Crystal record: LaErPAs (R3m)

The starting structure is that of ErP (Fm-3m), with half of the Er replaced by La and half of the P replaced by As in one ordered arrangement.

Method
Structure relaxed by PBE in a DFT program. Also run on that structure: r2SCAN. Relaxed separately: the machine-learned potential SevenNet-0.

Computing times, on virtual CPUs of a shared Intel Xeon (Granite Rapids) server
Method | k-points | One run
PBE | 11×11×11 | 1.9 min on 6 CPUs
r2SCAN | 11×11×11 | 4.8 min on 2 CPUs
SevenNet-0 | n/a | under 1 s on 1 CPU
One run is the wall time to compute the 4-atom cell from scratch, at fixed geometry with those k-points, plus any analysis of its bands, orbitals and charges, which differs between methods.

The density of states is a broadened average over interpolated bands, and can be 20% or more from the value at the Fermi level itself. The orbitals' densities at the program's own Fermi level add up to more than the PBE density of states. Two such values in three are over 10% too low, and some by half. The formation energy's elemental references include orthorhombic P. PBE: Without U the 4f levels lie too near the Fermi level. r2SCAN: Without U the 4f levels lie too near the Fermi level. Bulk LaErPAs was computed with parallel spins. At its relaxed geometry under PBE, the lower of two antiparallel starts ends within 15 meV per magnetic atom, so the true order is left open. The k-mesh alone can make changes of about 3% in the density of states, so its trend here is hardly resolved.

Structure
The crystal is trigonal (R3m). Its primitive cell in fractional coordinates:
a, b, c = 4.2, 4.2, 7.254 Å; α, β, γ = 90°, 106.83°, 120°
P 0.509 0.7545 0.2635
As 0.4898 0.2449 0.7347
La 0.0055 0.0028 0.0083
Er 0.9957 0.4978 0.4935

Stability
At 0 K, SevenNet-0 finds no imaginary vibration in a supercell of 16 atoms.

Properties
Property | PBE | SevenNet-0 | r2SCAN
Formation energy (eV/atom) | −1.507 | −1.559 | n/a
Spin moment per atom (μB) | 0.71 | n/a | 0.73
Volume per atom (Å³) | 26.11 | 25.68 | n/a
Bulk modulus (GPa) | n/a | 74 | n/a
Density of states at E_F (states/eV per atom) | 0.89 | n/a | 1.26

It has no band gap in PBE, and the states at the Fermi level are mainly Er f.